Relaxed structures: BiSi2NbO8

Films of BiSi2NbO8 with (100) faces were cut to different thicknesses. Each has the bulk's composition, and bare surfaces. The in-plane lattice was held at the bulk's, and all atoms relaxed.

BiSi2NbO8 (I-4m2), relaxed in r2SCAN (VASP):
{"group": "I-4m2", "cell": {"a": 6.812, "c": 5.981}, "sites": [["Bi", "2d", 0, 0.5, 0.75], ["Nb", "2a", 0, 0, 0], ["O", "8i", 0, 0.168, 0.693], ["O", "8i", 0, 0.3033, 0.0892], ["Si", "2b", 0, 0, 0.5], ["Si", "2c", 0, 0.5, 0.25]]}

The (100) surface of BiSi2NbO8 (I-4m2), 3.4 Å film, relaxed in r2SCAN (VASP):
12
Lattice="6.8127 0 0 0 5.9804 0 0 0 15.6919" pbc="T T F"
O 0 0.541 6.565
O 3.406 1.163 6.647
Si 0 1.546 7.846
O 1.39 2.464 7.846
O 5.423 2.464 7.846
Nb 3.406 2.629 7.846
Bi 0 4.799 7.846
O 2.254 4.821 7.846
O 4.559 4.821 7.846
Si 3.406 5.94 7.846
O 3.406 1.163 9.044
O 0 0.541 9.127

The (100) surface of BiSi2NbO8 (I-4m2), 3.4 Å film, relaxed in PBEsol (GPAW):
12
Lattice="6.8155 0 0 0 5.9805 0 0 0 15.6919" pbc="T T F"
O 0 0.521 6.552
O 3.408 1.191 6.638
Si 0 1.537 7.846
O 1.398 2.471 7.846
O 5.418 2.471 7.846
Nb 3.408 2.637 7.846
Bi 0 4.788 7.846
O 2.254 4.806 7.846
O 4.562 4.806 7.846
Si 3.408 5.952 7.846
O 0 0.521 9.14
O 3.408 1.191 9.054

The (100) surface of BiSi2NbO8 (I-4m2), 6.8 Å film, relaxed in r2SCAN (VASP):
24
Lattice="6.8127 0 0 0 5.9804 0 0 0 19.0959" pbc="T T F"
O 0 0.609 6.607
O 3.406 1.309 6.849
Bi 0 4.596 7.546
O 2.263 4.813 7.796
O 4.55 4.813 7.796
Si 3.406 0.013 7.878
Si 0 1.543 7.896
O 1.353 2.465 8.033
O 5.46 2.465 8.033
Nb 3.406 2.858 8.087
O 0 0.377 9.12
O 3.406 1.051 9.175
O 0 4.041 9.92
O 3.406 3.367 9.976
Nb 0 5.848 11.009
O 2.054 5.456 11.063
O 4.759 5.456 11.063
Si 0 3.003 11.218
Si 3.406 4.534 11.2
O 1.144 1.823 11.3
O 5.669 1.823 11.3
Bi 3.406 1.606 11.55
O 0 4.299 12.247
O 3.406 3.599 12.489

The (100) surface of BiSi2NbO8 (I-4m2), 6.8 Å film, relaxed in PBEsol (GPAW):
24
Lattice="6.8155 0 0 0 5.9805 0 0 0 19.0959" pbc="T T F"
O 0 0.584 6.6
O 3.408 1.337 6.834
Bi 0 4.581 7.587
O 2.268 4.79 7.779
O 4.548 4.79 7.779
Si 3.408 0.02 7.86
Si 0 1.539 7.89
O 1.362 2.477 8.031
O 5.454 2.477 8.031
Nb 3.408 2.878 8.073
O 0 0.372 9.14
O 3.408 1.067 9.168
O 0 4.057 9.928
O 3.408 3.363 9.956
Nb 0 5.869 11.023
O 2.046 5.467 11.064
O 4.77 5.467 11.064
Si 0 3.01 11.236
Si 3.408 4.53 11.206
O 1.14 1.8 11.317
O 5.675 1.8 11.317
Bi 3.408 1.59 11.509
O 0 4.328 12.262
O 3.408 3.574 12.496

The (100) surface of BiSi2NbO8 (I-4m2), 10.2 Å film, relaxed in r2SCAN (VASP):
36
Lattice="6.8127 0 0 0 5.9804 0 0 0 22.4999" pbc="T T F"
O 0 0.642 6.739
O 3.406 1.41 6.692
Si 3.406 0.022 7.627
O 2.276 4.804 7.551
O 4.537 4.804 7.551
Bi 0 4.654 7.72
Si 0 1.577 8.03
Nb 3.406 2.898 7.998
O 1.367 2.499 8.115
O 5.446 2.499 8.115
O 3.406 0.951 8.978
O 0 0.436 9.268
O 3.406 3.473 9.91
O 0 4.124 10.08
Bi 3.406 1.367 11.25
O 1.152 1.817 11.25
O 5.661 1.817 11.25
Si 0 2.971 11.25
Si 3.406 4.426 11.25
O 2.084 5.385 11.25
O 4.729 5.385 11.25
Nb 0 5.923 11.25
O 0 4.124 12.42
O 3.406 3.473 12.589
O 0 0.436 13.232
O 3.406 0.951 13.522
O 1.367 2.499 14.384
O 5.446 2.499 14.384
Si 0 1.577 14.47
Nb 3.406 2.898 14.501
Bi 0 4.654 14.78
Si 3.406 0.022 14.873
O 2.276 4.804 14.949
O 4.537 4.804 14.949
O 0 0.642 15.761
O 3.406 1.41 15.808

The (100) surface of BiSi2NbO8 (I-4m2), 10.2 Å film, relaxed in PBEsol (GPAW):
36
Lattice="6.8155 0 0 0 5.9805 0 0 0 22.4999" pbc="T T F"
O 0 0.622 6.724
O 3.408 1.436 6.683
O 2.277 4.782 7.538
O 4.538 4.782 7.538
Si 3.408 0.028 7.617
Bi 0 4.645 7.747
Si 0 1.575 8.02
Nb 3.408 2.911 7.99
O 1.375 2.513 8.109
O 5.44 2.513 8.109
O 3.408 0.969 8.978
O 0 0.431 9.278
O 3.408 3.462 9.899
O 0 4.139 10.079
Bi 3.408 1.367 11.25
O 1.155 1.793 11.25
O 5.66 1.793 11.25
Si 0 2.966 11.25
Si 3.408 4.426 11.25
O 2.074 5.395 11.25
O 4.741 5.395 11.25
Nb 0 5.928 11.25
O 0 4.139 12.421
O 3.408 3.462 12.601
O 0 0.431 13.222
O 3.408 0.969 13.522
O 1.375 2.513 14.391
O 5.44 2.513 14.391
Si 0 1.575 14.48
Nb 3.408 2.911 14.51
Bi 0 4.645 14.752
Si 3.408 0.028 14.883
O 2.277 4.782 14.962
O 4.538 4.782 14.962
O 0 0.622 15.775
O 3.408 1.436 15.817
